Crystal record: LuNi2O4 (C2/m)

The starting structure is that of YFe2O4 (P21/m), with Fe replaced by Ni, and Y replaced by Lu. With the Lu_3 pseudopotential, Lu's bonds to O and F come out up to about 1% shorter than in all-electron runs with the same functional, and volumes up to 4% smaller.

VASP relaxed the atoms and the lattice in PBE+U, with PBE PAW potentials (O, Ni_pv, Lu_3), a 520 eV cutoff, Gaussian smearing of 0.05 eV, U = 6.2 eV on Ni d and 4×7×3 k-points along the computed cell's own vectors. r2SCAN was run once at that geometry, with no U, from the same starting spins. The spins are collinear and spin–orbit coupling is left out, so no moment has an orbital part. An atom's moment is the part within a sphere round it, so the atoms' moments needn't add up to the cell's. In a test, such moments on V to Ni lay typically 0.2 to 0.4 μB from measured ordered moments. In a test, a search of spin orders like the one below ended with antiparallel spins for three in four known antiferromagnets, and with parallel ones for seven in eight ferromagnets.

Computing times, on virtual CPUs of a shared server
Method | k-points | Work | Runs | Total CPU time
PBE+U (VASP) | 4×7×3 | 1 cell of 14 atoms, relaxed | 27 | 21 h
r2SCAN (VASP) | 4×7×3 | 1 cell of 14 atoms, fixed geometry | 1 | 40 min
A total includes any relaxation, mostly from another method's geometry, and further runs for band edges, spin states, other properties or references, whose cells and meshes can differ.

In a metal, r2SCAN tends to overstate moments. The PBE+U formation energy is against the pure elements, each relaxed by the same method but with no U on Ni. It includes the fitted corrections of Wang et al. (2021) that the Materials Project uses: −0.687 eV for each O and −2.541 eV for each Ni. In a test on known compounds, such values lay typically 0.05 eV per atom from measured enthalpies, and over 0.18 in one case of ten. It doesn't show whether the crystal is stable against other compounds.

The crystal is monoclinic, C2/m (No. 12), with a = 6.144 Å, b = 3.392 Å, c = 8.323 Å, β = 104.7°. These and the sites are of the conventional cell, and the computed one has 14 atoms.

Element | Site | Position | Spin moment in PBE+U (μB) | Spin moment in r2SCAN (μB)
O | 4i | 0.3777, 0, 0.1112 | −0.06 | 0.22
O | 4i | 0.2120, 0, 0.6232 | −0.06 | 0.01
Ni | 4i | 0.7101, 0, 0.1371 | 1.65 | 1.58
Lu | 2d | 0, 1/2, 1/2 | 0.01 | 0.01

Property | Method and value
Net spin moment of the 14-atom cell | PBE+U gives 6.20 μB, r2SCAN gives 7.50 μB
Formation energy | PBE+U gives −2.097 eV/atom
Volume | PBE+U gives 11.99 Å³ per atom

In PBE+U the state given has parallel spins, and no gap or one of under 0.1 eV. Its spins started with sizes of 3 μB on Ni. The crystal was first relaxed from a start with parallel spins, and two other patterns of signs were then tried at that geometry. The first state is the one given. The nearest other had antiparallel spins that cancel, and lay 5 meV per atom of Ni above it. So small a difference leaves the true order open. The relaxation kept the symmetry of the atoms and their starting spins. Any distortions of under 0.02 Å were then averaged out. The crystal started in the space group P21/m and ended in C2/m. r2SCAN reached another spin state than PBE+U did.